Relaxed structures: Cu2ZnGeS2Te2

In Cu2ZnGeS2Te2, every Zn atom was replaced by Mg, Ca, Mn or Hg. Each began in the structure of Cu2ZnGeS2Te2, and the atoms and the lattice relaxed within its symmetry.

Cu2ZnGeS2Te2 (C2), relaxed in r2SCAN (VASP):
{"group": "C2", "cell": {"a": 12.554, "b": 5.65, "c": 5.643, "beta": 115.83}, "sites": [["Cu", "4c", 0.2498, 0.0045, 0.305], ["Ge", "2b", 0, 0.0397, 0.5], ["S", "4c", 0.1243, 0.2544, 0.3786], ["Te", "4c", 0.1363, 0.7625, 0.8809], ["Zn", "2a", 0, 0.4732, 0]]}

Cu2MgGeS2Te2 (C2), relaxed in PBEsol (VASP):
{"group": "C2", "cell": {"a": 12.317, "b": 5.766, "c": 5.795, "beta": 116.44}, "sites": [["Cu", "4c", 0.2498, 0.0022, 0.8028], ["Ge", "2a", 0, 0.0404, 0], ["Mg", "2b", 0, 0.465, 0.5], ["S", "4c", 0.1306, 0.2483, 0.8938], ["Te", "4c", 0.1415, 0.7746, 0.3765]]}

Cu2CaGeS2Te2 (P1), relaxed in PBEsol (VASP):
8
Lattice="5.9328 -3.1124 -0.0631 5.7392 2.7356 -0.0078 -2.417 0.1362 5.5028" pbc="T T T"
Ca 5.199 -0.862 0.176
Te 3.928 1.868 0.643
Cu 2.306 -0.011 1.42
S 6.68 -1.741 2.322
Ge 4.785 -2.882 2.861
S 3.095 -1.369 3.08
Cu 7.095 0.044 3.593
Te 5.226 1.325 4.857

Cu2MnGeS2Te2 (C2), spin-polarized, relaxed in PBEsol (VASP):
{"group": "C2", "cell": {"a": 12.351, "b": 5.641, "c": 5.691, "beta": 116.28}, "sites": [["Cu", "4c", 0.249, 0.0079, 0.3021], ["Ge", "2b", 0, 0.0403, 0.5], ["Mn", "2a", 0, 0.4612, 0], ["S", "4c", 0.1277, 0.2585, 0.3835], ["Te", "4c", 0.1363, 0.7607, 0.885]]}
